Relaxed structures: Cu4Zn2SnGeSe8

Hydrostatic pressure was applied to Cu4Zn2SnGeSe8. The atoms and the lattice relaxed at each pressure.

Cu4Zn2SnGeSe8 (C2), relaxed in vdW-DF2 (VASP):
{"group": "C2", "cell": {"a": 8.359, "b": 11.783, "c": 8.362, "beta": 90.01}, "sites": [["Cu", "2a", 0, 0.0019, 0], ["Cu", "2b", 0, 0.4988, 0.5], ["Cu", "4c", 0.2467, 0.25, 0.2448], ["Ge", "2a", 0, 0.4995, 0], ["Se", "4c", 0.0035, 0.3744, 0.2512], ["Se", "4c", 0.0047, 0.8698, 0.7637], ["Se", "4c", 0.2378, 0.632, 0.5043], ["Se", "4c", 0.2473, 0.1235, 0.0037], ["Sn", "2b", 0, 0.0003, 0.5], ["Zn", "4c", 0.2498, 0.75, 0.2462]]}

Cu4Zn2SnGeSe8 (C2), at 0.5 GPa, relaxed in PBEsol (VASP):
{"group": "C2", "cell": {"a": 7.928, "b": 11.166, "c": 7.931, "beta": 90.01}, "sites": [["Cu", "2a", 0, 0.0016, 0], ["Cu", "2b", 0, 0.4981, 0.5], ["Cu", "4c", 0.2466, 0.2501, 0.2547], ["Ge", "2b", 0, 0.0004, 0.5], ["Se", "4c", 0.0044, 0.1252, 0.248], ["Se", "4c", 0.0059, 0.6307, 0.7341], ["Se", "4c", 0.2352, 0.8672, 0.9949], ["Se", "4c", 0.2467, 0.3769, 0.495], ["Sn", "2a", 0, 0.4996, 0], ["Zn", "4c", 0.2498, 0.25, 0.7458]]}

Cu4Zn2SnGeSe8 (C2), at 0.5 GPa, relaxed in r2SCAN (VASP):
{"group": "C2", "cell": {"a": 7.97, "b": 11.221, "c": 7.976, "beta": 90.01}, "sites": [["Cu", "2a", 0, 0.0017, 0], ["Cu", "2b", 0, 0.4981, 0.5], ["Cu", "4c", 0.2469, 0.2501, 0.2542], ["Ge", "2b", 0, 0.0007, 0.5], ["Se", "4c", 0.0034, 0.1247, 0.251], ["Se", "4c", 0.0049, 0.6298, 0.7366], ["Se", "4c", 0.2378, 0.8676, 0.9968], ["Se", "4c", 0.2497, 0.3779, 0.4951], ["Sn", "2a", 0, 0.4994, 0], ["Zn", "4c", 0.2497, 0.75, 0.2557]]}

Cu4Zn2SnGeSe8 (C2), at 0.5 GPa, relaxed in vdW-DF2 (VASP):
{"group": "C2", "cell": {"a": 8.327, "b": 11.733, "c": 8.33, "beta": 90.01}, "sites": [["Cu", "2a", 0, 0.002, 0], ["Cu", "2b", 0, 0.4985, 0.5], ["Cu", "4c", 0.2469, 0.25, 0.2453], ["Ge", "2a", 0, 0.4996, 0], ["Se", "4c", 0.0036, 0.3745, 0.251], ["Se", "4c", 0.0045, 0.8699, 0.7637], ["Se", "4c", 0.2377, 0.6321, 0.504], ["Se", "4c", 0.2475, 0.1235, 0.004], ["Sn", "2b", 0, 0.0003, 0.5], ["Zn", "4c", 0.2499, 0.2499, 0.754]]}

Cu4Zn2SnGeSe8 (C2), at 1 GPa, relaxed in PBEsol (VASP):
{"group": "C2", "cell": {"a": 7.909, "b": 11.139, "c": 7.912, "beta": 90.01}, "sites": [["Cu", "2a", 0, 0.0017, 0], ["Cu", "2b", 0, 0.498, 0.5], ["Cu", "4c", 0.2464, 0.2501, 0.2547], ["Ge", "2b", 0, 0.0004, 0.5], ["Se", "4c", 0.0044, 0.1253, 0.2479], ["Se", "4c", 0.006, 0.6308, 0.7339], ["Se", "4c", 0.235, 0.8671, 0.9949], ["Se", "4c", 0.2467, 0.3769, 0.495], ["Sn", "2a", 0, 0.4996, 0], ["Zn", "4c", 0.2498, 0.25, 0.7458]]}

Cu4Zn2SnGeSe8 (C2), at 1 GPa, relaxed in r2SCAN (VASP):
{"group": "C2", "cell": {"a": 7.951, "b": 11.195, "c": 7.956, "beta": 90.01}, "sites": [["Cu", "2a", 0, 0.0019, 0], ["Cu", "2b", 0, 0.4979, 0.5], ["Cu", "4c", 0.2467, 0.2501, 0.2544], ["Ge", "2b", 0, 0.0007, 0.5], ["Se", "4c", 0.0034, 0.1248, 0.2508], ["Se", "4c", 0.005, 0.6298, 0.7364], ["Se", "4c", 0.2375, 0.8676, 0.9966], ["Se", "4c", 0.2496, 0.3778, 0.4954], ["Sn", "2a", 0, 0.4994, 0], ["Zn", "4c", 0.2496, 0.7499, 0.2553]]}

Cu4Zn2SnGeSe8 (C2), at 1 GPa, relaxed in vdW-DF2 (VASP):
{"group": "C2", "cell": {"a": 8.299, "b": 11.692, "c": 8.304, "beta": 90.01}, "sites": [["Cu", "2a", 0, 0.0021, 0], ["Cu", "2b", 0, 0.4983, 0.5], ["Cu", "4c", 0.2472, 0.2499, 0.2453], ["Ge", "2a", 0, 0.4994, 0], ["Se", "4c", 0.0037, 0.3743, 0.2512], ["Se", "4c", 0.0045, 0.8699, 0.7639], ["Se", "4c", 0.2373, 0.6322, 0.5039], ["Se", "4c", 0.2475, 0.1235, 0.004], ["Sn", "2b", 0, 0.0004, 0.5], ["Zn", "4c", 0.25, 0.25, 0.754]]}

Cu4Zn2SnGeSe8 (C2), at 1.5 GPa, relaxed in PBEsol (VASP):
{"group": "C2", "cell": {"a": 7.891, "b": 11.113, "c": 7.894, "beta": 90.01}, "sites": [["Cu", "2a", 0, 0.0018, 0], ["Cu", "2b", 0, 0.4979, 0.5], ["Cu", "4c", 0.2464, 0.2501, 0.2547], ["Ge", "2b", 0, 0.0004, 0.5], ["Se", "4c", 0.0043, 0.1253, 0.2479], ["Se", "4c", 0.006, 0.6308, 0.7338], ["Se", "4c", 0.2349, 0.867, 0.995], ["Se", "4c", 0.2467, 0.3768, 0.495], ["Sn", "2a", 0, 0.4996, 0], ["Zn", "4c", 0.2498, 0.25, 0.7457]]}

Cu4Zn2SnGeSe8 (C2), at 1.5 GPa, relaxed in r2SCAN (VASP):
{"group": "C2", "cell": {"a": 7.933, "b": 11.17, "c": 7.936, "beta": 90.0}, "sites": [["Cu", "2a", 0, 0.0021, 0], ["Cu", "2b", 0, 0.4978, 0.5], ["Cu", "4c", 0.2466, 0.2502, 0.2548], ["Ge", "2b", 0, 0.0007, 0.5], ["Se", "4c", 0.0034, 0.1249, 0.2507], ["Se", "4c", 0.0051, 0.6299, 0.7362], ["Se", "4c", 0.2373, 0.8675, 0.9963], ["Se", "4c", 0.2495, 0.3778, 0.4957], ["Sn", "2a", 0, 0.4994, 0], ["Zn", "4c", 0.2496, 0.7498, 0.2548]]}

Cu4Zn2SnGeSe8 (C2), at 1.5 GPa, relaxed in vdW-DF2 (VASP):
{"group": "C2", "cell": {"a": 8.274, "b": 11.654, "c": 8.277, "beta": 90.01}, "sites": [["Cu", "2a", 0, 0.0023, 0], ["Cu", "2b", 0, 0.4982, 0.5], ["Cu", "4c", 0.2472, 0.2501, 0.2453], ["Ge", "2a", 0, 0.4994, 0], ["Se", "4c", 0.0035, 0.3743, 0.2512], ["Se", "4c", 0.0045, 0.8699, 0.764], ["Se", "4c", 0.2372, 0.6322, 0.504], ["Se", "4c", 0.2475, 0.1235, 0.004], ["Sn", "2b", 0, 0.0004, 0.5], ["Zn", "4c", 0.2499, 0.7499, 0.246]]}
